Relaxed structures: MgZnTl2F6

In MgZnTl2F6, every Tl atom was replaced by Na, K, Rb or In. Each began in the structure of MgZnTl2F6, and the atoms and the lattice relaxed within its symmetry.

MgZnTl2F6 (Fm-3m), relaxed in vdW-DF3-opt1 (Quantum ESPRESSO):
{"group": "Fm-3m", "cell": {"a": 8.186}, "sites": [["F", "24e", 0, 0, 0.2526], ["Mg", "4b", 0, 0, 0.5], ["Tl", "8c", 0.25, 0.25, 0.25], ["Zn", "4a", 0, 0, 0]]}

MgZnNa2F6 (Fm-3m), unstable to distortion according to a learned potential, relaxed in PBEsol (our DFT code):
{"group": "Fm-3m", "cell": {"a": 7.9}, "sites": [["F", "24e", 0, 0, 0.2529], ["Mg", "4b", 0, 0, 0.5], ["Na", "8c", 0.25, 0.25, 0.25], ["Zn", "4a", 0, 0, 0]]}

MgZnNa2F6 (Fm-3m), unstable to distortion according to a learned potential, relaxed in LDA (GPAW):
{"group": "Fm-3m", "cell": {"a": 7.742}, "sites": [["F", "24e", 0, 0, 0.2527], ["Mg", "4b", 0, 0, 0.5], ["Na", "8c", 0.25, 0.25, 0.25], ["Zn", "4a", 0, 0, 0]]}

MgZnNa2F6 (Fm-3m), unstable to distortion according to a learned potential, relaxed in vdW-DF3-opt1 (Quantum ESPRESSO):
{"group": "Fm-3m", "cell": {"a": 7.886}, "sites": [["F", "24e", 0, 0, 0.2533], ["Mg", "4b", 0, 0, 0.5], ["Na", "8c", 0.25, 0.25, 0.25], ["Zn", "4a", 0, 0, 0]]}

MgZnNa2F6 (Fm-3m), unstable to distortion according to a learned potential, relaxed in HSE06 (VASP):
{"group": "Fm-3m", "cell": {"a": 7.921}, "sites": [["F", "24e", 0, 0, 0.2537], ["Mg", "4b", 0, 0, 0.5], ["Na", "8c", 0.25, 0.25, 0.25], ["Zn", "4a", 0, 0, 0]]}

MgZnK2F6 (Fm-3m), relaxed in vdW-DF3-opt1 (Quantum ESPRESSO):
{"group": "Fm-3m", "cell": {"a": 8.021}, "sites": [["F", "24e", 0, 0, 0.2531], ["K", "8c", 0.25, 0.25, 0.25], ["Mg", "4b", 0, 0, 0.5], ["Zn", "4a", 0, 0, 0]]}

MgZnRb2F6 (Fm-3m), relaxed in vdW-DF3-opt1 (Quantum ESPRESSO):
{"group": "Fm-3m", "cell": {"a": 8.151}, "sites": [["F", "24e", 0, 0, 0.2528], ["Mg", "4b", 0, 0, 0.5], ["Rb", "8c", 0.25, 0.25, 0.25], ["Zn", "4a", 0, 0, 0]]}

MgZnRb2F6 (Fm-3m), relaxed in HSE06 (VASP):
{"group": "Fm-3m", "cell": {"a": 8.227}, "sites": [["F", "24e", 0, 0, 0.2532], ["Mg", "4b", 0, 0, 0.5], ["Rb", "8c", 0.25, 0.25, 0.25], ["Zn", "4a", 0, 0, 0]]}

MgZnIn2F6 (Fm-3m), relaxed in r2SCAN (our DFT code):
{"group": "Fm-3m", "cell": {"a": 8.188}, "sites": [["F", "24e", 0, 0, 0.2525], ["In", "8c", 0.25, 0.25, 0.25], ["Mg", "4b", 0, 0, 0.5], ["Zn", "4a", 0, 0, 0]]}

MgZnIn2F6 (Fm-3m), relaxed in PBEsol (our DFT code):
{"group": "Fm-3m", "cell": {"a": 8.175}, "sites": [["F", "24e", 0, 0, 0.2522], ["In", "8c", 0.25, 0.25, 0.25], ["Mg", "4b", 0, 0, 0.5], ["Zn", "4a", 0, 0, 0]]}

MgZnIn2F6 (Fm-3m), relaxed in LDA (GPAW):
{"group": "Fm-3m", "cell": {"a": 8.019}, "sites": [["F", "24e", 0, 0, 0.2519], ["In", "8c", 0.25, 0.25, 0.25], ["Mg", "4b", 0, 0, 0.5], ["Zn", "4a", 0, 0, 0]]}

MgZnIn2F6 (Fm-3m), relaxed in vdW-DF3-opt1 (Quantum ESPRESSO):
{"group": "Fm-3m", "cell": {"a": 8.171}, "sites": [["F", "24e", 0, 0, 0.2527], ["In", "8c", 0.25, 0.25, 0.25], ["Mg", "4b", 0, 0, 0.5], ["Zn", "4a", 0, 0, 0]]}

MgZnK2F6 (Fm-3m), held on the lattice of MgZnTl2F6, relaxed in r2SCAN (our DFT code):
{"group": "Fm-3m", "cell": {"a": 8.2}, "sites": [["F", "24e", 0, 0, 0.2524], ["K", "8c", 0.25, 0.25, 0.25], ["Mg", "4b", 0, 0, 0.5], ["Zn", "4a", 0, 0, 0]]}

MgZnK2F6 (Fm-3m), held on the lattice of MgZnTl2F6, relaxed in PBEsol (our DFT code):
{"group": "Fm-3m", "cell": {"a": 8.191}, "sites": [["F", "24e", 0, 0, 0.2522], ["K", "8c", 0.25, 0.25, 0.25], ["Mg", "4b", 0, 0, 0.5], ["Zn", "4a", 0, 0, 0]]}

MgZnK2F6 (Fm-3m), held on the lattice of MgZnTl2F6, relaxed in LDA (GPAW):
{"group": "Fm-3m", "cell": {"a": 8.03}, "sites": [["F", "24e", 0, 0, 0.252], ["K", "8c", 0.25, 0.25, 0.25], ["Mg", "4b", 0, 0, 0.5], ["Zn", "4a", 0, 0, 0]]}

MgZnK2F6 (Fm-3m), held on the lattice of MgZnTl2F6, relaxed in vdW-DF3-opt1 (Quantum ESPRESSO):
{"group": "Fm-3m", "cell": {"a": 8.186}, "sites": [["F", "24e", 0, 0, 0.2527], ["K", "8c", 0.25, 0.25, 0.25], ["Mg", "4b", 0, 0, 0.5], ["Zn", "4a", 0, 0, 0]]}

MgZnK2F6 (Fm-3m), held on the lattice of MgZnTl2F6, relaxed in HSE06 (VASP):
{"group": "Fm-3m", "cell": {"a": 8.269}, "sites": [["F", "24e", 0, 0, 0.2531], ["K", "8c", 0.25, 0.25, 0.25], ["Mg", "4b", 0, 0, 0.5], ["Zn", "4a", 0, 0, 0]]}
